Crystal record: SnNS3 (R-3)

This crystal was modelled from SnPS3 (R-3) by replacing P by N.

Structure relaxed by r2SCAN+rVV10 in the program VASP. Relaxed separately: rev-vdW-DF2 (VASP).

Computing times, on virtual CPUs of a shared Intel Xeon server
Method | k-points | One run
r2SCAN+rVV10 (VASP) | 6×6×6 | 4.5 min on 8 CPUs
rev-vdW-DF2 (VASP) | 6×6×6 | 3.9 min on 4 CPUs
r2SCAN-L (VASP) | 6×6×6 | 4.8 min on 2 CPUs
HSE06 (VASP) | 4×4×4 | 30 min on 16 CPUs
One run is the wall time to compute the 10-atom cell from scratch, at fixed geometry with those k-points, plus any analysis of its bands, orbitals and charges, which differs between methods.

The cell's proportions changed by 23% as it relaxed. The formation energy's elemental references include the S8 molecule. The density of states is a broadened average over interpolated bands, and can be 20% or more from the value at the Fermi level itself.

{"space_group": "R-3 (No. 148, hexagonal axes)", "abc_angstrom": [5.629, 5.629, 22.041], "angles": [90, 90, 120], "sites": [["N", "6c", 0, 0, 0.4051], ["S", "18f", 0.0078, 0.4009, 0.2663], ["Sn", "6c", 0, 0, 0.1977]]}

Property | Method and value
Formation energy (eV/atom) | r2SCAN+rVV10 gives 0.198, rev-vdW-DF2 gives 0.125
Volume per atom (Å³) | r2SCAN+rVV10 gives 20.16, rev-vdW-DF2 gives 19.99
Density of states at E_F (states/eV per atom) | r2SCAN+rVV10 gives 0.24, rev-vdW-DF2 gives 0.27

It has no band gap in r2SCAN+rVV10, and the states at the Fermi level are mainly S p and N p.

In r2SCAN+rVV10 it is unstable against its elements.